TiTaMoAl (Pmmm)

TiTaMoAl was derived from TiTaRuAl (Pmmm; itself made from TiRu by substitution) by replacing Ru by Mo.

We optimised the atoms and lattice with plane-wave r2SCAN in our DFT code, keeping the symmetry. For comparison we relaxed it with the hybrid HSE06 (our DFT code).

Computing times, on virtual CPUs of a shared Intel Xeon server
Method | k-points | One run
r2SCAN (our DFT code) | 9×10×12 | 72 s on 1 CPU
rMS-RPBEl (VASP) | 9×10×12 | not given
HSE06 (our DFT code) | 7×8×10 | 54 s on 4 CPUs
One run is the wall time to compute the 4-atom cell from scratch, at fixed geometry with those k-points, plus any analysis of its bands, orbitals and charges, which differs between methods.

A machine-learned potential finds that this structure, once disturbed, distorts and gains at least 8 meV per atom. The plasma energy is the unscreened one, from the bands' slopes on the Fermi surface, which was sampled on a fine grid of its own, and not on the k-mesh. It is not the plasmon's energy, which is shifted by transitions between bands. Among metals that have been measured, Drude fits to optical data mostly come within 10% of such values for simple and noble metals. They are up to about 40% lower for transition metals and their compounds, and lower still for strongly correlated ones. The mean over directions is a root mean square. Spin-orbit coupling can matter with Ta: in tests on metals with 5d elements, it lowered the plasma energy by 5% typically and 17% at most. The product ρλ of resistivity and mean free path follows from the Fermi surface alone, which was sampled on a fine grid of its own, and not on the k-mesh. It assumes one mean free path λ for all electrons, and gives neither ρ nor λ by itself. The smaller it is, the less resistivity a thin film's or wire's surfaces add. As a guide to real films it is rough: among metals that have been measured, fits to resistivity against thickness match it for some, and are larger for most, at times tenfold. The mean over directions is a harmonic one. Spin-orbit coupling can matter with Ta: in tests on W and Pt, it raised ρλ by 10 to 25%. HSE06 tends to make a metal's bands too wide and its moments too large, so a GGA is often nearer to measurement.

The crystal is orthorhombic, Pmmm (No. 47), with a = 3.514 Å, b = 4.181 Å, c = 4.421 Å. Its sites are Al 1g (0, 1/2, 1/2); Ti 1d (1/2, 0, 1/2); Mo 1f (1/2, 1/2, 0); Ta 1a (0, 0, 0).

Formation energy (eV/atom): r2SCAN gives −0.219, HSE06 gives −0.211
Volume per atom (Å³): r2SCAN gives 16.24, HSE06 gives 16.15
Drude plasma energy (mean over directions), in eV: r2SCAN gives 4.35
Resistivity times mean free path, ρλ (mean over directions), in 10⁻¹⁶ Ω m²: r2SCAN gives 10.6

It has no band gap in r2SCAN, and the states at the Fermi level are mainly Ti d, Mo d and Ta d. It has none in HSE06 either. The hybrid HISS in our DFT code has no result, as it relaxes the crystal to another structure.

At 0 K, PBEsol in our DFT code finds no imaginary vibration at the zone centre, though the machine-learned potential PET-MAD-S 1.6 finds it unstable, with imaginary vibration in a supercell of 64 atoms (down to 60i cm⁻¹).